Relaxed structures: Fe3SSe2

Sheets with different numbers of (0001) layers were taken from layered Fe3SSe2, stacked as in the bulk. Indices refer to the conventional cell of the ordered crystal (P3m1). Each sheet stands free in vacuum, and its atoms and in-plane lattice relaxed.

Fe3SSe2 (P3m1), spin-polarized, relaxed in PBE+D3(BJ) (VASP):
{"group": "P3m1", "cell": {"a": 3.622, "c": 18.108}, "sites": [["Fe", "1b", "1/3", "2/3", 0.1271], ["Fe", "1b", "1/3", "2/3", 0.365], ["Fe", "1b", "1/3", "2/3", 0.7984], ["Fe", "1c", "2/3", "1/3", 0.2959], ["Fe", "1c", "2/3", "1/3", 0.6006], ["Fe", "1c", "2/3", "1/3", 0.8622], ["S", "1a", 0, 0, 0.5715], ["S", "1b", "1/3", "2/3", 0.2441], ["Se", "1a", 0, 0, 0.0775], ["Se", "1a", 0, 0, 0.4161], ["Se", "1a", 0, 0, 0.9121], ["Se", "1c", "2/3", "1/3", 0.7295]]}

A sheet of Fe3SSe2 (P3m1), 1 layer, spin-polarized, unstable to distortion according to a learned potential, relaxed in PBE+D3(BJ) (VASP):
6
Lattice="3.6596 0 0 -1.8298 3.1693 0 0 0 19.2903" pbc="T T F"
Se 0 0 6.576
Fe 0 2.113 7.524
S 0 2.113 9.708
Fe 1.83 1.056 10.688
Fe 0 2.113 11.924
Se 0 0 12.798
